Crystal record: Nb6VPt (I4/mmm)

The starting structure is a calculated one from the Alexandria database (agm005749260).

How was it computed?
r2SCAN: meta-GGA DFT (our DFT code), gave the structure
HSE06: hybrid DFT (our DFT code), at the r2SCAN geometry
PBEsol: plane-wave DFT (our DFT code), relaxed for itself
PET-OMAD-S: machine-learned potential, relaxed for itself

Computing times, on virtual CPUs of a shared AMD EPYC server
Method | k-points | One run
r2SCAN (our DFT code) | 8×8×8 | 52 s on 1 CPU
r2SCAN (VASP) | 8×8×8 | not given
PBEsol (our DFT code) | 8×8×8 | 36 s on 1 CPU
r2SCAN+SOC (our DFT code) | 8×8×8 | 59 s on 2 CPUs
HSE06 (our DFT code) | 8×8×8 | 90 s on 12 CPUs
PET-OMAD-S | n/a | under 1 s on 1 CPU
One run is the wall time to compute the 8-atom cell from scratch, at fixed geometry with those k-points, plus any analysis of its bands, orbitals and charges, which differs between methods.

HSE06 tends to make a metal's bands too wide and its moments too large, so a GGA is often nearer to measurement. The density of states is a broadened average over interpolated bands, and can be 20% or more from the value at the Fermi level itself.

Where are the atoms?
{"space_group": "I4/mmm (No. 139)", "abc_angstrom": [4.596, 4.596, 12.923], "angles": [90, 90, 90], "sites": [["V", "2a", 0, 0, 0], ["Nb", "4e", 0, 0, 0.2453], ["Nb", "8g", 0, 0.5, 0.1239], ["Pt", "2b", 0, 0, 0.5]]}

What does the calculation predict?
Formation energy (eV/atom): r2SCAN gives −0.180, PBEsol gives −0.162, PET-OMAD-S gives −0.146
Volume per atom (Å³): r2SCAN gives 17.06, PBEsol gives 16.65, PET-OMAD-S gives 16.69
Bulk modulus (GPa): PBEsol gives 202, PET-OMAD-S gives 171
Density of states at E_F (states/eV per atom): r2SCAN gives 0.82, HSE06 gives 0.62, PBEsol gives 0.88
Shear modulus (GPa): PBEsol gives 60, PET-OMAD-S gives 47
Debye temperature from elasticity (K): PBEsol gives 320, PET-OMAD-S gives 285
Highest phonon at Γ (cm⁻¹): PBEsol gives 253, PET-OMAD-S gives 228

It has no band gap in r2SCAN. It has none in HSE06 either.

What is known of its stability?
At 0 K, PBEsol finds no imaginary vibration at the zone centre.